Crystal record: Hf3Zr2S3Se7 (P3m1)

The starting structure is that of HfSe2 (P-3m1), with 3/10 of the Se replaced by S and 2/5 of the Hf replaced by Zr in one ordered arrangement.

Method
We optimised the atoms and lattice with plane-wave r2SCAN+D3(BJ) in our DFT code, keeping the symmetry. We then ran the hybrid HSE06@PBE (GPAW) on the result. For comparison we relaxed it with rVV10 (our DFT code).

Computing times, on virtual CPUs of a shared Intel Xeon (Granite Rapids) server
Method | k-points | One run
r2SCAN+D3(BJ) (our DFT code) | 8×8×1 | 2.3 min on 2 CPUs
r2SCAN+D3(BJ) (VASP) | 8×8×1 | not given
rVV10 (our DFT code) | 8×8×1 | 2.6 min on 1 CPU
r2SCAN+D3(BJ)-ATM (our DFT code) | 8×8×1 | 2.6 min on 1 CPU
HSE06@PBE (GPAW) | 4×4×1 | not given
One run is the wall time to compute the 15-atom cell from scratch, at fixed geometry with those k-points, plus any analysis of its bands, orbitals and charges, which differs between methods.

The formation energy's elemental references include the S8 molecule.

Structure
The crystal is trigonal, P3m1 (No. 156), with a = 3.728 Å, c = 30.487 Å. Its sites are S 1c (2/3, 1/3, 0.3553), 1b (1/3, 2/3, 0.4466), 1c (2/3, 1/3, 3/4); Se 1c (2/3, 1/3, 0.1514), 1b (1/3, 2/3, 0.0520), 1b (1/3, 2/3, 0.2559), 1c (2/3, 1/3, 0.5469), 1b (1/3, 2/3, 0.6497), 1c (2/3, 1/3, 0.9476), 1b (1/3, 2/3, 0.8470); Zr 1a (0, 0, 0.9998), 1a (0, 0, 0.2037); Hf 1a (0, 0, 0.4010), 1a (0, 0, 0.5983), 1a (0, 0, 0.7948).

Properties
Band gap (eV): r2SCAN+D3(BJ) gives 0.55, HSE06@PBE gives 1.07, rVV10 gives 0.26
Formation energy (eV/atom): r2SCAN+D3(BJ) gives −1.658, rVV10 gives −1.412
Volume per atom (Å³): r2SCAN+D3(BJ) gives 24.46, rVV10 gives 24.94
Harmonic-mean electron mass (m_e): r2SCAN+D3(BJ) gives 0.545

In r2SCAN+D3(BJ) the gap is indirect; the valence edge is mainly Se p; the conduction edge is mainly Zr d.

Stability
At 0 K, the machine-learned potential MACE-MPA-0+D3(BJ) finds no imaginary vibration in a supercell of 60 atoms.